Monoclinic Sc8Ag3AuHg2Al2 from first principles

Sc8Ag3AuHg2Al2 was derived from Sc4Ag2ZnAl (R-3m) by replacing Zn by Hg, then replacing 25% of the Ag by Au in an ordered pattern.

Our DFT code relaxed the cell in r2SCAN, with our DFT code's soft PAW datasets, plane waves to 500 eV, Gaussian smearing of 0.1 eV. A copy was also relaxed with the hybrid HSE06 (our DFT code) and PBEsol (our DFT code).

Computing times, on virtual CPUs of a shared AMD EPYC server
Method | k-points | One run
r2SCAN (our DFT code) | 7×4×7 | 2.4 min on 2 CPUs
r2SCAN (VASP) | 7×4×7 | not given
PBEsol (our DFT code) | 7×4×7 | 1.9 min on 2 CPUs
HSE12 (our DFT code) | 7×4×7 | 1.7 min on 16 CPUs
HSE06 (our DFT code) | 7×4×7 | 1.7 min on 16 CPUs
One run is the wall time to compute the 16-atom cell from scratch, at fixed geometry with those k-points, plus any analysis of its bands, orbitals and charges, which differs between methods.

HSE06 tends to make a metal's bands too wide and its moments too large, so a GGA is often nearer to measurement. The density of states is a broadened average over interpolated bands, and can be 20% or more from the value at the Fermi level itself.

Method | Formation energy (eV/atom) | Volume per atom (Å³) | Density of states within 0.4 eV of E_F (states/eV per atom)
r2SCAN | −0.475 | 20.20 | 0.74
HSE06 | −0.488 | 20.37 | 0.52
PBEsol | −0.471 | 19.68 | 0.89

It has no band gap in r2SCAN, and the states at the Fermi level are mainly Sc d. It has none in HSE12 or HSE06 either.

At 0 K, PBEsol finds no imaginary vibration at the zone centre.

data_Sc8Ag3AuHg2Al2
_symmetry_space_group_name_H-M 'Cm'
_symmetry_Int_Tables_number 8
_cell_length_a 16.182
_cell_length_b 4.843
_cell_length_c 8.377
_cell_angle_alpha 90
_cell_angle_beta 100.06
_cell_angle_gamma 90
loop_
_atom_site_label
_atom_site_fract_x
_atom_site_fract_y
_atom_site_fract_z
Al1 0.7472 0 0.2519
Al2 0.2501 0 0.7468
Sc1 0.1877 0 0.0608
Sc2 0.6877 0 0.5642
Sc3 0.8141 0 0.9402
Sc4 0.3156 0 0.4359
Sc5 0.0629 0 0.6833
Sc6 0.5608 0 0.1911
Sc7 0.9359 0 0.3062
Sc8 0.4363 0 0.8183
Hg1 0.0052 0 0.9955
Hg2 0.5012 0 0.5066
Au1 0.3606 0 0.1211
Ag1 0.8671 0 0.6216
Ag2 0.631 0 0.8805
Ag3 0.1365 0 0.3759